Hexagonal Ba2InAuAs2 from first principles

Ba2InAuAs2 was derived from Ba2AgAuAs2 (P-6m2) by replacing Ag by In.

How was it computed?
We optimised the atoms and lattice with plane-wave r2SCAN, keeping the symmetry. For comparison we relaxed it with the hybrid HSE06 and PBEsol.

Computing times, on virtual CPUs of a shared Intel Xeon server
Method | k-points | One run
r2SCAN | 9×9×4 | 3.4 min on 1 CPU
PBEsol | 9×9×4 | 2.3 min on 1 CPU
r2SCAN+SOC | 9×9×4 | 3.7 min on 2 CPUs
HSE06 | 7×7×3 | 1.9 min on 4 CPUs
One run is the wall time to compute the 6-atom cell from scratch, at fixed geometry with those k-points, plus any analysis of its bands, orbitals and charges, which differs between methods.

A machine-learned potential finds that this structure, once disturbed, distorts and gains at least 56 meV per atom. r2SCAN: This metal's phonons change too much with the k-mesh or smearing to give. HSE06 tends to make a metal's bands too wide and its moments too large, so a GGA is often nearer to measurement. The density of states is a broadened average over interpolated bands, and can be 20% or more from the value at the Fermi level itself.

Where are the atoms?
The crystal is hexagonal (P-6m2). Its primitive cell in JSON:
{"lattice_angstrom": [[4.6493, 0.0, 0.0], [-2.3246, 4.0264, 0.0], [0.0, 0.0, 9.559]], "species": ["As", "As", "In", "Ba", "Ba", "Au"], "fractional": [[0.3333, 0.6667, 0.5], [0.6667, 0.3333, 0.0], [0.3333, 0.6667, 0.0], [0.0, 0.0, 0.2676], [0.0, 0.0, 0.7324], [0.6667, 0.3333, 0.5]]}

What does the calculation predict?
Property | Method and value
Formation energy (eV/atom) | r2SCAN gives −0.887, HSE06 gives −0.817, PBEsol gives −0.753
Volume per atom (Å³) | r2SCAN gives 29.82, HSE06 gives 29.75, PBEsol gives 28.57
Bulk modulus (GPa) | PBEsol gives 46
Density of states at E_F (states/eV per atom) | r2SCAN gives 0.54, HSE06 gives 0.41, PBEsol gives 0.60

It has no band gap in r2SCAN. It has none in HSE06 either.

What is known of its stability?
At 0 K, r2SCAN finds it unstable, with imaginary vibration at the zone centre (down to 93i cm⁻¹).